Computed properties of Pd3CoSeSTe2 (P3m1)

This crystal was built from Pd3CoSe2Te2 (P3m1; itself made from PdTe by substitution) by making a 1 + 1 superlattice of Se and S (0001) planes.

GPAW relaxed the cell in PBE, with GPAW's PBE PAW data sets, plane waves to 650 eV, Gaussian smearing of 0.1 eV. A copy was also relaxed with the machine-learned potential PET-OMat-S and r2SCAN (VASP).

Computing times, on virtual CPUs of a shared server
Method | k-points | One run
PBE (GPAW) | 10×10×3 | 76 s on 8 CPUs
r2SCAN (VASP) | 10×10×3 | not given
PET-OMat-S | n/a | under 1 s on 1 CPU
One run is the wall time to compute the 8-atom cell from scratch, at fixed geometry with those k-points, plus any analysis of its bands, orbitals and charges, which differs between methods.

A machine-learned potential finds that this structure, once disturbed, distorts and gains at least 28 meV per atom. The density of states is a broadened average over interpolated bands, and can be 20% or more from the value at the Fermi level itself. The properties listed below are for a state with no moment on Co. The formation energy's elemental references include the S8 molecule. The k-mesh alone can make changes of about 3% in the density of states, so its trend here is hardly resolved.

data_Pd3CoSeSTe2
_symmetry_space_group_name_H-M 'P3m1'
_symmetry_Int_Tables_number 156
_cell_length_a 3.918
_cell_length_b 3.918
_cell_length_c 11.388
_cell_angle_alpha 90
_cell_angle_beta 90
_cell_angle_gamma 120
loop_
_atom_site_label
_atom_site_fract_x
_atom_site_fract_y
_atom_site_fract_z
Co1 0 0 0.2578
S1 0.6667 0.3333 0.3443
Se1 0.6667 0.3333 0.8776
Pd1 0 0 0.0103
Pd2 0 0 0.4887
Pd3 0 0 0.7535
Te1 0.3333 0.6667 0.1496
Te2 0.3333 0.6667 0.6182

Property | PBE | PET-OMat-S | r2SCAN
Formation energy (eV/atom) | −0.200 | −0.218 | −0.210
Volume per atom (Å³) | 18.93 | 18.92 | 18.66
Density of states within 0.4 eV of E_F (states/eV per atom) | 0.70 | n/a | 0.61

It has no band gap in PBE, and the states at the Fermi level are mainly Pd d and Co d.

At 0 K, PET-OMat-S finds it unstable, with imaginary vibration at the zone centre (down to 28i cm⁻¹).